Tetragonal IrPtNi2Ge2 from first principles

IrPtNi2Ge2 was built from PdPtNi2Ge2 (P4mm) by replacing Pd by Ir.

How was it computed?
The geometry is from r2SCAN (our DFT code, 500 eV cutoff) under symmetry constraints. Values from PBEsol (our DFT code) follow a separate relaxation.

Computing times, on virtual CPUs of a shared AMD EPYC server
Method | k-points | One run
r2SCAN (our DFT code) | 10×10×6 | 84 s on 1 CPU
PBEsol (our DFT code) | 10×10×6 | 63 s on 1 CPU
MS-B86bl (VASP) | 10×10×6 | not given
rSCAN (VASP) | 10×10×6 | not given
HSE12s (our DFT code) | 8×8×5 | 82 s on 4 CPUs
HSE06 (our DFT code) | 8×8×5 | 98 s on 4 CPUs
PBEsol+DMFT (w2dynamics) | 14×14×8 | not given
One run is the wall time to compute the 6-atom cell from scratch, at fixed geometry with those k-points, plus any analysis of its bands, orbitals and charges, which differs between methods. DMFT's k-points and times are for primitive cells, which can have fewer atoms, and one run covers its bands and all the iterations of its loop.

The properties listed below are for a state with no moment on Ni. The plasma energy is the unscreened one, from the bands' slopes on the Fermi surface, which was sampled on a fine grid of its own, and not on the k-mesh. It is not the plasmon's energy, which is shifted by transitions between bands. Among metals that have been measured, Drude fits to optical data mostly come within 10% of such values for simple and noble metals. They are up to about 40% lower for transition metals and their compounds, and lower still for strongly correlated ones. The mean over directions is a root mean square. Spin-orbit coupling can matter with Ir and Pt: in tests on metals with 5d elements, it lowered the plasma energy by 5% typically and 17% at most. The resistivity is only the part that phonons cause in a perfect, ordered crystal, by the Boltzmann equation with harmonic phonons and no thermal expansion. In tests, half of 74 compounds measured 1.1 to 2 times r2SCAN's value, or 1.2 to 2.1 times PBEsol's, in part from their defects. A quarter measured more, carbides often several times as much, and a few about a third less than was computed. Spin-orbit coupling is left out, and can matter with Ir or Pt: in tests with Ta, W, Re, Ir and Pt, leaving it out put the resistivity 4 to 36% low. The mean over directions is the inverse of the mean conductivity, and is near a polycrystal's value.

Where are the atoms?
The crystal is tetragonal (P4mm). Its primitive cell in fractional coordinates:
a, b, c = 3.606, 3.606, 6.149 Å; α, β, γ = 90°, 90°, 90°
Ni 0.5 0 0.0005
Ni 0 0.5 0.0005
Ge 0 0 0.7482
Ge 0.5 0.5 0.2507
Ir 0 0 0.3534
Pt 0.5 0.5 0.6451

What does the calculation predict?
Property | Method and value
Formation energy (eV/atom) | r2SCAN gives −0.269, PBEsol gives −0.313
Volume per atom (Å³) | r2SCAN gives 13.32, PBEsol gives 13.18
Resistivity from phonons at 300 K (mean over directions), in μΩ cm | r2SCAN gives 35.6, PBEsol gives 36.1
Drude plasma energy (mean over directions), in eV | r2SCAN gives 3.53, PBEsol gives 3.51

It has no band gap in r2SCAN, and the states at the Fermi level are mainly Ni d and Ir d. It has none in HSE12s or HSE06 either. Dynamical mean-field theory (PBEsol+DMFT in w2dynamics; U = 8.5 eV and J = 0.93 eV on Ni d) describes the paramagnet at 600 K. Such results depend on U and J. The paramagnet is a Fermi liquid. It has a mass enhancement of 1.2 and no large unscreened d moment.

What is known of its stability?
At 0 K, r2SCAN finds no imaginary vibration in a supercell of 192 atoms.